Crystal record: AuCu2Co (F-43m)

AuCu2Co was modelled from AgCu2Al (F-43m; itself made from Cu3Al by substitution) by replacing Al by Ti, then replacing Ag by Au, then replacing Ti by Co.

PBE: plane-wave DFT (Quantum ESPRESSO), gave the structure
SevenNet-l3i5: machine-learned potential, relaxed for itself
r2SCAN+rVV10: meta-GGA DFT (VASP), at the PBE geometry
rVV10: plane-wave DFT (VASP), relaxed for itself

Computing times, on virtual CPUs of a shared server
Method | k-points | One run
PBE (Quantum ESPRESSO) | 10×10×10 | 95 s on 8 CPUs
rVV10 (VASP) | 10×10×10 | not given
r2SCAN+rVV10 (VASP) | 10×10×10 | not given
SevenNet-l3i5 | n/a | under 1 s on 1 CPU
One run is the wall time to compute the 4-atom cell from scratch, at fixed geometry with those k-points, plus any analysis of its bands, orbitals and charges, which differs between methods.

A machine-learned potential finds that this structure, once disturbed, distorts and gains at least 44 meV per atom. The density of states is a broadened average over interpolated bands, and can be 20% or more from the value at the Fermi level itself. The Fermi velocity is from interpolated bands, which at times puts it 10 to 20% too low. The spins were started parallel, and another order may lie lower.

The crystal is cubic (F-43m). Its primitive cell in POSCAR format:
AuCu2Co
1.0
0 2.9969 2.9969
2.9969 0 2.9969
2.9969 2.9969 0
Co Cu Au
1 2 1
Direct
0 0 0
0.5 0.5 0.5
0.25 0.25 0.25
0.75 0.75 0.75

At 0 K, SevenNet-l3i5 finds it unstable against strain. In PBE it is unstable against its elements.

Property | PBE | SevenNet-l3i5 | r2SCAN+rVV10 | rVV10
Formation energy (eV/atom) | 0.212 | 0.177 | n/a | 0.220
Spin moment per atom (μB) | 0.44 | n/a | 0.51 | 0.40
Volume per atom (Å³) | 13.46 | 13.37 | n/a | 13.75
Density of states at E_F (states/eV per atom) | 1.52 | n/a | 0.38 | 1.55
Mean Fermi velocity (10⁵ m/s) | 1.7 | n/a | 8.8 | 1.6

It has no band gap in PBE, and the states at the Fermi level are mainly Co d.